Relaxed structures from a DFT study of interstitial C in GeSe (Pnma)

They can include metastable forms and reference structures, such as a clean host or a free molecule. Learned potentials proposed many of the starting structures, and made any amorphous part.

A periodic cell (CGe24Se24, charge +1, net moment 1 μB), relaxed in DD-RSH-CAM:
49
Lattice="0 -3.7969 -9.0978 0 -11.3908 0 -10.9665 0 -4.5489" pbc="T T T"
Se -9.386 -12.289 -11.516
Se -9.376 -8.466 -11.471
Se -9.327 -4.681 -11.478
Ge -6.977 -12.217 -10.838
Ge -6.949 -8.431 -10.835
Ge -6.849 -4.647 -10.844
Ge -1.387 -8.609 -9.605
Se -3.762 -12.427 -9.158
Se -7.579 -10.349 -9.174
Se -7.237 -6.551 -9.169
Ge -1.445 -4.993 -9.167
Se -3.987 -4.791 -9.173
Se -7.264 -2.745 -9.189
Se -3.9 -8.666 -9.14
Ge -9.731 -6.553 -8.591
Ge -9.728 -2.829 -8.567
Ge -9.691 -10.408 -7.979
Ge -4.205 -6.717 -7.504
Ge -4.08 -10.559 -7.432
Ge -4.13 -2.916 -7.43
Se -1.66 -6.66 -7.069
Se -1.581 -10.481 -6.915
Se -9.277 -4.69 -6.891
Se -1.657 -2.912 -6.926
Se -9.288 -12.397 -6.701
Se -9.317 -8.395 -6.73
Ge -6.752 -4.657 -6.296
Ge -6.731 -12.25 -6.222
Ge -6.739 -8.445 -6.236
Ge -1.276 -4.809 -5.337
Ge -1.201 -12.12 -5.044
Ge -1.212 -8.77 -5.03
Se -7.122 -6.544 -4.598
Se -3.689 -4.833 -4.56
Se -7.106 -2.796 -4.566
Se -3.628 -12.392 -4.486
Se -7.083 -10.343 -4.543
Se -3.675 -8.686 -4.526
Ge -9.616 -10.399 -4.082
Ge -9.632 -6.558 -4.078
Ge -9.609 -2.788 -4.074
C -0.672 -10.437 -3.862
Ge -4.176 -10.534 -2.884
Ge -4.058 -6.744 -2.886
Ge -4 -2.959 -2.826
Se -1.589 -6.693 -2.266
Se -1.635 -10.554 -2.185
Se -1.589 -2.875 -2.098
Ge -1.262 -8.502 -0.533

A periodic cell (CGe24Se24), relaxed in DD-RSH-CAM:
49
Lattice="0 -3.7969 -9.0978 0 -11.3908 0 -10.9665 0 -4.5489" pbc="T T T"
Ge -9.629 -14.196 -13.008
Ge -9.727 -10.45 -12.931
Se -9.43 -8.459 -11.351
Se -9.303 -4.725 -11.349
Se -9.538 -12.338 -11.227
Ge -6.969 -12.121 -11.244
Ge -6.917 -8.475 -10.851
Ge -6.81 -4.795 -10.855
Ge -1.303 -8.63 -9.631
Se -3.715 -12.37 -9.246
Se -7.132 -10.393 -9.236
Se -3.784 -4.967 -9.242
Se -7.151 -2.799 -9.214
Se -3.802 -8.672 -9.08
Se -7.135 -6.612 -9.1
Ge -9.525 -10.439 -8.531
Ge -9.586 -6.599 -8.495
Ge -9.677 -2.84 -8.479
Ge -4.225 -2.968 -7.984
C -6.168 -2.936 -7.556
Ge -4.242 -10.574 -7.417
Ge -4.265 -6.808 -7.387
Se -9.087 -12.37 -6.891
Se -9.157 -4.676 -6.853
Se -9.264 -8.501 -6.8
Se -1.76 -10.563 -6.725
Se -1.774 -6.778 -6.743
Se -2.113 -2.974 -6.747
Ge -6.58 -12.594 -6.412
Ge -6.664 -4.588 -6.364
Ge -6.849 -8.45 -5.927
Ge -1.515 -12.465 -5.076
Ge -1.358 -8.659 -5.057
Ge -1.504 -4.888 -5.074
Se -3.836 -8.694 -4.48
Se -3.928 -4.905 -4.496
Se -7.092 -2.838 -4.478
Se -3.94 -12.468 -4.439
Se -7.207 -10.35 -4.348
Se -7.207 -6.62 -4.21
Ge -9.572 -2.801 -4.015
Ge -4.163 -10.57 -2.767
Ge -4.18 -6.81 -2.8
Ge -4.195 -3.032 -2.789
Se -1.602 -10.577 -2.297
Se -1.652 -6.698 -2.28
Se -1.627 -2.958 -2.235
Ge -1.119 -8.644 -0.667
Ge -1.214 -1.048 -0.605

A periodic cell (CGe24Se24, charge -1, net moment 1 μB), relaxed in DD-RSH-CAM:
49
Lattice="0 -3.7969 -9.0978 0 -11.3908 0 -10.9665 0 -4.5489" pbc="T T T"
Ge -9.799 -14.191 -13.158
Se -9.618 -12.263 -11.479
Se -9.359 -8.493 -11.459
Se -9.466 -4.77 -11.521
Ge -7.181 -12.551 -10.959
Ge -6.878 -8.503 -10.887
Ge -7.081 -4.433 -10.816
C -7.642 -2.792 -9.696
Ge -1.346 -8.569 -9.626
Se -7.211 -10.485 -9.275
Se -7.162 -6.531 -9.211
Se -3.618 -12.382 -9.034
Se -3.816 -8.594 -9.007
Se -3.696 -4.797 -9.028
Ge -9.464 -2.861 -8.824
Ge -9.607 -10.37 -8.583
Ge -9.574 -6.662 -8.59
Se -6.454 -2.754 -8.213
Ge -3.87 -2.893 -7.363
Ge -4.136 -10.524 -7.35
Ge -4.138 -6.686 -7.33
Se -9.3 -12.379 -7.054
Se -9.255 -4.68 -7.039
Se -9.214 -8.506 -6.838
Se -1.672 -10.443 -6.688
Se -1.667 -6.696 -6.698
Se -1.466 -2.882 -6.698
Ge -6.796 -4.717 -6.38
Ge -6.896 -12.261 -6.338
Ge -6.782 -8.495 -6.021
Ge -1.277 -12.335 -5.004
Ge -1.364 -8.566 -4.992
Ge -1.269 -4.81 -5
Se -7.173 -2.819 -4.651
Se -3.782 -12.385 -4.487
Se -3.859 -8.598 -4.47
Se -3.777 -4.784 -4.513
Se -7.304 -10.375 -4.409
Se -7.154 -6.638 -4.374
Ge -9.643 -6.59 -4.069
Ge -9.632 -2.867 -4.124
Ge -4.14 -10.513 -2.768
Ge -4.209 -6.674 -2.824
Ge -4.178 -2.909 -2.834
Se -1.622 -10.469 -2.213
Se -1.697 -6.642 -2.249
Se -1.691 -2.888 -2.218
Ge -1.194 -8.514 -0.59
Ge -1.253 -1.005 -0.564

A periodic cell (CGe24Se24, charge -2), relaxed in DD-RSH-CAM:
49
Lattice="0 -3.7969 -9.0978 0 -11.3908 0 -10.9665 0 -4.5489" pbc="T T T"
Se -9.479 -4.788 -11.559
Se -9.626 -12.258 -11.53
Se -9.344 -8.486 -11.479
Ge -7.207 -12.594 -10.928
Ge -6.878 -8.508 -10.858
Ge -7.113 -4.385 -10.805
C -7.78 -2.801 -9.663
Ge -1.369 -8.558 -9.613
Se -7.21 -10.476 -9.243
Se -7.177 -6.542 -9.205
Se -3.616 -12.383 -9
Se -3.836 -8.592 -9.002
Se -3.649 -4.793 -8.978
Ge -9.617 -2.86 -8.879
Ge -9.57 -6.656 -8.557
Ge -9.59 -10.37 -8.54
Se -6.449 -2.791 -8.276
Ge -4.131 -10.514 -7.327
Ge -4.128 -6.687 -7.311
Ge -3.865 -2.885 -7.291
Se -9.286 -12.394 -7.049
Se -9.254 -4.662 -7.041
Se -9.223 -8.496 -6.793
Se -1.662 -10.413 -6.704
Se -1.661 -6.7 -6.68
Se -1.442 -2.889 -6.696
Ge -6.855 -12.327 -6.436
Ge -6.794 -4.689 -6.447
Ge -6.776 -8.506 -6.017
Ge -1.221 -12.333 -5.035
Ge -1.368 -8.561 -4.978
Ge -1.248 -4.791 -4.981
Se -7.126 -2.829 -4.672
Se -3.753 -12.37 -4.496
Se -3.87 -8.607 -4.451
Se -3.783 -4.769 -4.505
Se -7.26 -10.386 -4.41
Se -7.114 -6.647 -4.372
Ge -9.584 -2.87 -4.162
Ge -9.739 -10.409 -4.112
Ge -9.592 -6.575 -4.101
Ge -4.219 -2.881 -2.854
Ge -4.159 -10.526 -2.758
Ge -4.247 -6.664 -2.826
Se -1.639 -10.468 -2.203
Se -1.727 -6.636 -2.224
Se -1.719 -2.889 -2.224
Ge -1.203 -8.513 -0.576
Ge -1.226 -1.017 -0.571

A periodic cell (CGe24Se24, charge +4), relaxed in DD-RSH-CAM:
49
Lattice="0 -3.7969 -9.0978 0 -11.3908 0 -10.9665 0 -4.5489" pbc="T T T"
Ge -9.762 -14.192 -13.002
Ge -9.684 -6.583 -13.022
Se -9.412 -12.271 -11.396
Se -9.434 -8.489 -11.395
Se -9.339 -4.706 -11.357
Ge -6.955 -12.258 -10.872
Ge -6.953 -8.436 -10.887
Ge -6.831 -4.676 -10.834
Se -7.505 -10.35 -9.251
Se -3.74 -8.538 -9.268
Se -3.578 -12.538 -9.228
Se -7.113 -2.77 -9.164
Se -7.086 -6.586 -9.149
Se -3.239 -4.83 -8.804
Ge -9.568 -6.518 -8.708
Ge -9.57 -2.923 -8.718
Ge -9.716 -10.4 -8.225
Ge -4.331 -10.552 -7.804
Ge -4.086 -6.752 -7.408
Ge -3.9 -2.873 -7.322
Se -1.864 -10.426 -7.072
Se -9.359 -12.369 -6.897
Se -9.421 -8.434 -6.884
Se -9.266 -4.708 -6.936
Se -1.58 -6.803 -6.522
Se -1.428 -2.705 -6.426
Ge -6.812 -4.665 -6.264
Ge -6.841 -12.232 -6.175
Ge -6.885 -8.495 -6.238
Ge -1.647 -11.978 -5.248
Ge -1.657 -8.872 -5.205
Ge -1.312 -4.811 -4.76
Se -7.224 -6.585 -4.604
Se -7.229 -2.776 -4.558
Se -7.28 -10.351 -4.522
Se -3.847 -12.359 -4.433
Se -3.923 -8.707 -4.379
Se -3.82 -4.784 -4.427
C -0.753 -10.464 -4.086
Ge -9.679 -6.593 -4.015
Ge -4.262 -10.578 -2.696
Ge -4.162 -6.68 -2.732
Ge -4.035 -2.949 -2.669
Se -1.625 -6.696 -2.375
Se -1.505 -2.889 -2.375
Se -1.611 -10.522 -2.342
Ge -1.048 -8.467 -0.683
Ge -1.191 -4.785 -0.687
Ge -0.753 -1.142 -0.688

A periodic cell (CGe24Se24, charge +3, net moment 1 μB), relaxed in DD-RSH-CAM:
49
Lattice="0 -3.7969 -9.0978 0 -11.3908 0 -10.9665 0 -4.5489" pbc="T T T"
Ge -9.686 -14.235 -13.056
Ge -9.673 -6.601 -13.051
Se -9.405 -12.303 -11.437
Se -9.431 -8.519 -11.403
Se -9.31 -4.711 -11.371
Ge -6.972 -12.261 -10.847
Ge -6.977 -8.465 -10.846
Ge -6.819 -4.688 -10.804
Se -3.629 -12.46 -9.213
Se -7.531 -10.398 -9.183
Se -3.763 -8.534 -9.235
Se -7.154 -2.773 -9.152
Se -7.173 -6.605 -9.136
Se -3.639 -4.734 -9.043
Ge -9.663 -6.571 -8.663
Ge -9.614 -2.903 -8.639
Ge -9.687 -10.512 -8.094
Ge -4.216 -10.5 -7.685
Ge -4.099 -6.685 -7.454
Ge -4.024 -2.83 -7.388
Se -1.733 -10.39 -7.011
Se -9.281 -4.729 -6.922
Se -9.417 -8.48 -6.828
Se -1.603 -6.617 -6.797
Se -9.318 -12.434 -6.727
Se -1.493 -2.717 -6.559
Ge -6.808 -4.668 -6.26
Ge -6.793 -12.271 -6.166
Ge -6.849 -8.494 -6.243
Ge -1.573 -12.017 -5.24
Ge -1.326 -8.772 -5.123
Ge -1.281 -4.812 -4.997
Se -7.209 -6.589 -4.609
Se -3.807 -12.37 -4.47
Se -7.172 -10.358 -4.511
Se -3.733 -8.648 -4.49
Se -3.762 -4.804 -4.47
Se -7.175 -2.811 -4.522
C -0.699 -10.594 -4.009
Ge -9.675 -6.609 -4.032
Ge -4.278 -10.493 -2.855
Ge -4.094 -6.719 -2.797
Ge -4.05 -2.968 -2.737
Se -1.647 -10.571 -2.312
Se -1.581 -6.655 -2.313
Se -1.556 -2.849 -2.28
Ge -1.088 -8.464 -0.649
Ge -1.233 -4.747 -0.614
Ge -1.118 -1.123 -0.469

A periodic cell (CGe24Se24, net moment 2 μB), relaxed in DD-RSH-CAM:
49
Lattice="0 -3.7969 -9.0978 0 -11.3908 0 -10.9665 0 -4.5489" pbc="T T T"
Se -9.258 -4.701 -11.455
Se -9.221 -12.297 -11.45
Se -9.229 -8.516 -11.431
Ge -6.74 -12.251 -10.826
Ge -6.747 -8.493 -10.803
Ge -6.788 -4.683 -10.773
Ge -1.299 -12.294 -9.608
Ge -1.314 -8.591 -9.628
Se -7.13 -10.393 -9.174
Se -3.798 -12.42 -9.137
Se -3.824 -8.619 -9.145
Se -7.153 -6.608 -9.114
Ge -1.414 -4.957 -9.145
Se -3.955 -4.799 -9.125
Se -7.187 -2.761 -9.146
Ge -9.667 -6.597 -8.632
Ge -9.693 -2.805 -8.621
Ge -9.761 -10.399 -8.297
Ge -4.17 -10.518 -7.472
Ge -4.147 -6.724 -7.458
Ge -4.136 -2.919 -7.393
Se -1.605 -6.65 -7.036
Se -1.647 -10.458 -6.869
Se -9.308 -4.699 -6.946
Se -1.666 -2.893 -6.902
Se -9.375 -12.344 -6.828
Se -9.373 -8.447 -6.824
Ge -6.854 -12.26 -6.361
Ge -6.811 -4.666 -6.358
Ge -6.838 -8.471 -6.34
Ge -1.257 -4.785 -5.312
Ge -1.343 -12.056 -4.965
Ge -1.34 -8.784 -4.948
Se -7.135 -6.573 -4.662
Se -7.148 -2.776 -4.672
Se -7.127 -10.381 -4.646
Se -3.691 -4.806 -4.554
Se -3.759 -12.355 -4.467
Se -3.799 -8.65 -4.487
Ge -9.599 -10.386 -4.03
Ge -9.594 -6.606 -4.017
Ge -9.591 -2.844 -4.009
C -0.863 -10.423 -3.76
Ge -4.337 -10.498 -2.85
Ge -4.097 -6.693 -2.862
Ge -4.019 -2.943 -2.809
Se -1.622 -6.696 -2.262
Se -1.799 -10.533 -2.104
Se -1.59 -2.843 -2.099

A periodic cell (CGe24Se24, charge +1, atomic moments summing to 0.7 μB), relaxed in r2SCAN+rVV10:
49
Lattice="0 -3.7969 -9.0978 0 -11.3908 0 -10.9665 0 -4.5489" pbc="T T T"
Ge -9.601 -6.562 -13.063
Ge -9.677 -10.401 -13.01
Se -9.388 -8.448 -11.367
Se -9.275 -4.663 -11.354
Se -9.486 -12.314 -11.329
Ge -6.933 -12.068 -11.289
Ge -6.876 -8.449 -10.85
Ge -6.779 -4.759 -10.821
Ge -1.312 -8.593 -9.585
Ge -1.276 -4.803 -9.625
Se -7.102 -10.398 -9.268
Se -3.769 -12.306 -9.204
Se -3.838 -4.897 -9.177
Se -7.113 -2.71 -9.193
Se -7.104 -6.583 -9.097
Se -3.815 -8.61 -9.028
Ge -9.509 -10.378 -8.56
Ge -9.561 -6.581 -8.505
Ge -9.652 -2.801 -8.49
Ge -4.193 -2.896 -7.9
C -6.167 -2.848 -7.507
Ge -4.211 -10.5 -7.36
Ge -4.243 -6.757 -7.33
Se -9.133 -12.312 -6.892
Se -9.207 -8.474 -6.834
Se -9.173 -4.637 -6.849
Se -1.733 -10.508 -6.727
Se -1.74 -6.713 -6.741
Se -2.036 -2.91 -6.742
Ge -6.691 -12.532 -6.331
Ge -6.71 -4.503 -6.322
Ge -6.776 -8.442 -6.027
Ge -1.466 -12.403 -5.071
Ge -1.33 -8.596 -5.056
Ge -1.464 -4.827 -5.075
Se -7.12 -10.359 -4.45
Se -3.798 -8.628 -4.456
Se -3.882 -4.827 -4.483
Se -7.093 -2.793 -4.464
Se -3.885 -12.409 -4.434
Se -7.142 -6.609 -4.295
Ge -9.584 -10.397 -3.991
Ge -4.127 -10.514 -2.759
Ge -4.124 -6.736 -2.789
Ge -4.147 -2.96 -2.779
Se -1.591 -10.535 -2.238
Se -1.62 -6.668 -2.225
Se -1.625 -2.912 -2.185
Ge -1.212 -8.611 -0.582
